Relaxed structures: CuAlSe2

In CuAlSe2, one Se atom in 16 was replaced by Cl or Te. All runs used one cell of 32 atoms, in which the atoms and the lattice relaxed.

Cl substituting for Se in CuAlSe2 (I-42d), 1 in 16, relaxed in r2SCAN (VASP):
32
Lattice="5.6249 -5.6565 -0.0522 5.6249 5.6565 0.0522 5.6249 0.103 11.011" pbc="T T T"
Cl 7.482 -4.23 1.337
Se 4.222 -1.374 1.28
Se 9.847 -1.429 1.446
Se 7.072 1.427 1.389
Al 3.025 -0.028 2.841
Al 8.432 -0.003 2.768
Cu 5.717 2.841 2.807
Cu 4.834 -2.079 3.466
Se 9.86 1.358 4.126
Se 7.017 4.385 4.124
Se 7.026 -1.359 4.161
Se 4.236 1.534 4.182
Cu 8.59 3.022 5.344
Al 5.635 0.077 5.493
Al 11.283 0.067 5.549
Cu 8.414 -2.785 5.552
Se 7.052 1.545 6.814
Se 9.869 -1.35 6.869
Se 9.892 4.307 6.921
Se 12.677 1.412 6.976
Al 11.283 -2.767 8.189
Cu 8.414 0.086 8.186
Al 11.259 2.88 8.297
Cu 14.215 -0.065 8.445
Se 9.86 -4.058 9.611
Se 7.026 -1.34 9.577
Se 9.86 1.423 9.608
Se 12.641 -1.428 9.666
Cu 10.459 5.036 10.324
Al 8.649 2.985 10.949
Al 8.432 -2.696 10.97
Cu 11.342 0.116 10.983

Cl substituting for Se in CuAlSe2 (I-42d), 1 in 16, relaxed in PBEsol (VASP):
32
Lattice="5.597 -5.6247 -0.0433 5.597 5.6247 0.0433 5.597 0.0856 10.9696" pbc="T T T"
Cl 7.419 -4.208 1.339
Se 4.243 -1.383 1.306
Se 9.84 -1.408 1.415
Se 7.01 1.417 1.382
Al 8.393 -0.012 2.75
Al 3.008 -0.015 2.827
Cu 5.685 2.833 2.78
Cu 4.78 -2.019 3.528
Se 7.011 -1.406 4.141
Se 9.828 1.361 4.1
Se 6.989 4.33 4.103
Se 4.215 1.564 4.161
Cu 8.529 2.967 5.334
Al 5.595 0.046 5.441
Al 11.234 0.061 5.54
Cu 8.369 -2.792 5.554
Se 9.794 -1.353 6.845
Se 7.043 1.522 6.756
Se 9.811 4.272 6.889
Se 12.64 1.397 6.977
Cu 8.369 0.086 8.136
Al 11.234 -2.766 8.151
Al 11.192 2.873 8.293
Cu 14.126 -0.048 8.4
Se 7.011 -1.299 9.55
Se 9.828 -4.067 9.59
Se 12.586 -1.411 9.63
Se 9.812 1.355 9.572
Cu 10.377 4.938 10.206
Al 8.393 -2.693 10.941
Al 8.605 2.934 10.907
Cu 11.282 0.086 10.954

Te substituting for Se in CuAlSe2 (I-42d), 1 in 16, relaxed in r2SCAN (VASP):
32
Lattice="5.6263 -5.6267 0.0077 5.6263 5.6267 -0.0077 5.6263 -0.0153 11.0894" pbc="T T T"
Cu 5.622 0.011 0
Al 8.433 2.811 -0.002
Te 6.969 -4.222 1.392
Se 4.206 -1.41 1.382
Se 9.832 -1.407 1.395
Se 7.055 1.405 1.384
Al 8.433 -0.002 2.771
Cu 5.622 2.799 2.768
Cu 5.542 -2.744 2.885
Al 2.865 -0.074 2.853
Se 7.044 -1.373 4.187
Se 4.253 1.369 4.184
Se 9.812 1.367 4.195
Se 7.033 4.187 4.189
Cu 8.461 -2.814 5.538
Al 11.251 -0.021 5.538
Al 5.654 0.006 5.579
Cu 8.435 2.798 5.593
Se 9.871 -1.416 6.933
Se 12.649 1.398 6.88
Se 9.888 4.21 6.925
Se 7.023 1.397 6.978
Al 11.251 -2.811 8.327
Cu 8.461 -0.018 8.328
Cu 14.062 -0.003 8.265
Al 11.281 2.789 8.279
Se 9.812 -4.199 9.67
Se 7.044 -1.459 9.679
Se 12.66 -1.392 9.669
Se 9.879 1.425 9.674
Al 8.491 2.869 11.005
Cu 11.169 5.538 10.973

Te substituting for Se in CuAlSe2 (I-42d), 1 in 16, relaxed in PBEsol (VASP):
32
Lattice="5.5946 -5.5924 0.0073 5.5946 5.5924 -0.0073 5.5946 -0.0143 11.0778" pbc="T T T"
Cu 5.601 0.004 -0.001
Al 8.383 2.797 -0.001
Te 6.906 -4.196 1.39
Se 4.212 -1.397 1.375
Se 9.806 -1.403 1.398
Se 6.985 1.396 1.383
Al 8.383 -0.004 2.767
Cu 5.601 2.789 2.767
Cu 5.498 -2.727 2.881
Al 2.854 -0.069 2.85
Se 7 -1.397 4.18
Se 4.236 1.395 4.177
Se 9.752 1.386 4.192
Se 6.998 4.135 4.185
Cu 8.416 -2.795 5.523
Al 11.188 -0.02 5.532
Al 5.623 0.005 5.575
Cu 8.382 2.775 5.589
Se 9.786 -1.407 6.925
Se 12.608 1.394 6.867
Se 9.798 4.185 6.918
Se 7.014 1.384 6.976
Al 11.188 -2.794 8.319
Cu 8.416 -0.019 8.328
Cu 13.977 0.003 8.255
Al 11.217 2.773 8.269
Se 9.752 -4.201 9.659
Se 7 -1.417 9.671
Se 12.593 -1.357 9.659
Se 9.831 1.383 9.667
Al 8.448 2.848 10.994
Cu 11.092 5.506 10.963
